Relaxed structures: Y2HfZrZn12

In Y2HfZrZn12, every Zr atom was replaced by Sc, Ti or Ta. Each began in the structure of Y2HfZrZn12, and the atoms and the lattice relaxed within its symmetry.

Y2HfScZn12 (P-6m2), relaxed in PBEsol (VASP):
{"group": "P-6m2", "cell": {"a": 5.966, "c": 8.63}, "sites": [["Hf", "1a", 0, 0, 0], ["Sc", "1b", 0, 0, 0.5], ["Y", "2i", "2/3", "1/3", 0.2494], ["Zn", "3j", 0.034, 0.517, 0], ["Zn", "3k", 0.0325, 0.5162, 0.5], ["Zn", "6n", 0.1758, 0.3515, 0.2495]]}

Y2HfTiZn12 (P-6m2), relaxed in PBEsol (VASP):
{"group": "P-6m2", "cell": {"a": 5.887, "c": 8.636}, "sites": [["Hf", "1a", 0, 0, 0], ["Ti", "1b", 0, 0, 0.5], ["Y", "2i", "2/3", "1/3", 0.2475], ["Zn", "3j", 0.0339, 0.517, 0], ["Zn", "3k", 0.0283, 0.5141, 0.5], ["Zn", "6n", 0.1709, 0.3419, 0.2546]]}

Y2HfTaZn12 (P-6m2), relaxed in PBEsol (VASP):
{"group": "P-6m2", "cell": {"a": 5.868, "c": 8.646}, "sites": [["Hf", "1a", 0, 0, 0], ["Ta", "1b", 0, 0, 0.5], ["Y", "2i", "2/3", "1/3", 0.2498], ["Zn", "3j", 0.0309, 0.5155, 0], ["Zn", "3k", 0.0298, 0.5149, 0.5], ["Zn", "6n", 0.1716, 0.3431, 0.2525]]}
